Tetragonal AgRuAu2 from first principles

This crystal was derived from RhPt (I41/amd) by replacing Pt by Au, then replacing 50% of the Rh by Ru in an ordered pattern, then replacing Rh by Ag.

Our DFT code relaxed the cell in r2SCAN, with our DFT code's soft PAW datasets, plane waves to 500 eV, Gaussian smearing of 0.1 eV. A copy was also relaxed with the hybrid HSE06 (our DFT code), PBEsol (our DFT code) and the machine-learned potential SevenNet-0.

Computing times, on virtual CPUs of a shared AMD EPYC server
Method | k-points | One run
r2SCAN (our DFT code) | 10×10×10 | 1.9 min on 1 CPU
PBEsol (our DFT code) | 10×10×10 | 95 s on 1 CPU
r2SCAN+SOC (VASP) | 10×10×10 | not given
r2SCAN (our DFT code, second run) | 10×10×10 | 62 s on 1 CPU
OFR2 (VASP) | 10×10×10 | not given
HSE06 (our DFT code) | 8×8×8 | 64 s on 8 CPUs
HSE12s (our DFT code) | 8×8×8 | 72 s on 8 CPUs
SevenNet-0 | n/a | under 1 s on 1 CPU
PBEsol+DMFT (w2dynamics) | 14×14×14 | not given
One run is the wall time to compute the 4-atom cell from scratch, at fixed geometry with those k-points, plus any analysis of its bands, orbitals and charges, which differs between methods. DMFT's k-points and times are for primitive cells, which can have fewer atoms, and one run covers its bands and all the iterations of its loop.

r2SCAN tends to overstate a metal's moments. HSE06 tends to make a metal's bands too wide and its moments too large, so a GGA is often nearer to measurement. The density of states is a broadened average over interpolated bands, and can be 20% or more from the value at the Fermi level itself. The spins were started parallel, and another order may lie lower.

Tetragonal, I-4m2 (No. 119), with a = 4.129 Å, c = 7.872 Å
Ru 2d (1/2, 0, 1/4)
Ag 2b (0, 0, 1/2)
Au 2a (0, 0, 0), 2c (0, 1/2, 1/4)

Property | Method and value
Formation energy (eV/atom) | r2SCAN gives 0.358, HSE06 gives 0.339, PBEsol gives 0.410, SevenNet-0 gives 0.397
Spin moment per atom (μB) | r2SCAN gives 0.55, HSE06 gives 0.61, PBEsol gives 0.42
Volume per atom (Å³) | r2SCAN gives 16.78, HSE06 gives 16.92, PBEsol gives 16.08, SevenNet-0 gives 17.25
Bulk modulus (GPa) | HSE06 gives 140, PBEsol gives 176, SevenNet-0 gives 137
Density of states at E_F (states/eV per atom) | r2SCAN gives 0.68, HSE06 gives 0.46, PBEsol gives 1.05
Shear modulus (GPa) | HSE06 gives 31, PBEsol gives 49, SevenNet-0 gives 22

It has no band gap in r2SCAN, and the states at the Fermi level are mainly Ru d. It has none in HSE06 or HSE12s either. Dynamical mean-field theory (PBEsol+DMFT in w2dynamics; U = 4.7 eV and J = 0.62 eV on Ru d) describes the paramagnet at 600 K. Such results depend on U and J. The paramagnet is a metal whose quasiparticles are damped, so its mass enhancement is rough. It has a mass enhancement of 2.1 and unscreened d moments of up to 1.2 μB.

At 0 K, r2SCAN finds no imaginary vibration at the zone centre, though the hybrid HSE12s in our DFT code finds it unstable, with imaginary vibration at the zone centre (down to 47i cm⁻¹). In r2SCAN it is unstable against its elements.